Relaxed structures: V2Al

In V2Al, every Al atom was replaced by Ga, In or Sn. Each began in the structure of V2Al, and the atoms and the lattice relaxed within its symmetry.

V2Al (I4/mmm), relaxed in LDA (Quantum ESPRESSO):
{"group": "I4/mmm", "cell": {"a": 3.06, "c": 8.605}, "sites": [["Al", "2a", 0, 0, 0], ["V", "4e", 0, 0, 0.3154]]}

V2Al (I4/mmm), relaxed in TPSS (VASP):
{"group": "I4/mmm", "cell": {"a": 3.108, "c": 8.675}, "sites": [["Al", "2a", 0, 0, 0], ["V", "4e", 0, 0, 0.3175]]}

V2Ga (I4/mmm), relaxed in PBEsol (VASP):
{"group": "I4/mmm", "cell": {"a": 3.107, "c": 8.372}, "sites": [["Ga", "2a", 0, 0, 0], ["V", "4e", 0, 0, 0.3213]]}

V2Ga (I4/mmm), relaxed in LDA (Quantum ESPRESSO):
{"group": "I4/mmm", "cell": {"a": 3.075, "c": 8.272}, "sites": [["Ga", "2a", 0, 0, 0], ["V", "4e", 0, 0, 0.3215]]}

V2Ga (I4/mmm), relaxed in OFR2 (VASP):
{"group": "I4/mmm", "cell": {"a": 3.114, "c": 8.353}, "sites": [["Ga", "2a", 0, 0, 0], ["V", "4e", 0, 0, 0.3223]]}

V2In (I4/mmm), relaxed in LDA (Quantum ESPRESSO):
{"group": "I4/mmm", "cell": {"a": 3.126, "c": 9.191}, "sites": [["In", "2a", 0, 0, 0], ["V", "4e", 0, 0, 0.3072]]}

V2In (I4/mmm), relaxed in OFR2 (VASP):
{"group": "I4/mmm", "cell": {"a": 3.174, "c": 9.319}, "sites": [["In", "2a", 0, 0, 0], ["V", "4e", 0, 0, 0.3079]]}

V2In (I4/mmm), relaxed in TPSS (VASP):
{"group": "I4/mmm", "cell": {"a": 3.183, "c": 9.349}, "sites": [["In", "2a", 0, 0, 0], ["V", "4e", 0, 0, 0.3079]]}

V2Sn (I4/mmm), relaxed in LDA (Quantum ESPRESSO):
{"group": "I4/mmm", "cell": {"a": 3.197, "c": 8.766}, "sites": [["Sn", "2a", 0, 0, 0], ["V", "4e", 0, 0, 0.313]]}

V2Sn (I4/mmm), relaxed in OFR2 (VASP):
{"group": "I4/mmm", "cell": {"a": 3.243, "c": 8.82}, "sites": [["Sn", "2a", 0, 0, 0], ["V", "4e", 0, 0, 0.3146]]}

V2In (I4/mmm), held on the lattice of V2Al, relaxed in r2SCAN (VASP):
{"group": "I4/mmm", "cell": {"a": 3.113, "c": 8.691}, "sites": [["In", "2a", 0, 0, 0], ["V", "4e", 0, 0, 0.3123]]}

V2In (I4/mmm), held on the lattice of V2Al, relaxed in PBEsol (VASP):
{"group": "I4/mmm", "cell": {"a": 3.092, "c": 8.678}, "sites": [["In", "2a", 0, 0, 0], ["V", "4e", 0, 0, 0.3117]]}

V2In (I4/mmm), held on the lattice of V2Al, relaxed in LDA (Quantum ESPRESSO):
{"group": "I4/mmm", "cell": {"a": 3.06, "c": 8.607}, "sites": [["In", "2a", 0, 0, 0], ["V", "4e", 0, 0, 0.3115]]}

V2In (I4/mmm), held on the lattice of V2Al, relaxed in OFR2 (VASP):
{"group": "I4/mmm", "cell": {"a": 3.1, "c": 8.654}, "sites": [["In", "2a", 0, 0, 0], ["V", "4e", 0, 0, 0.3126]]}
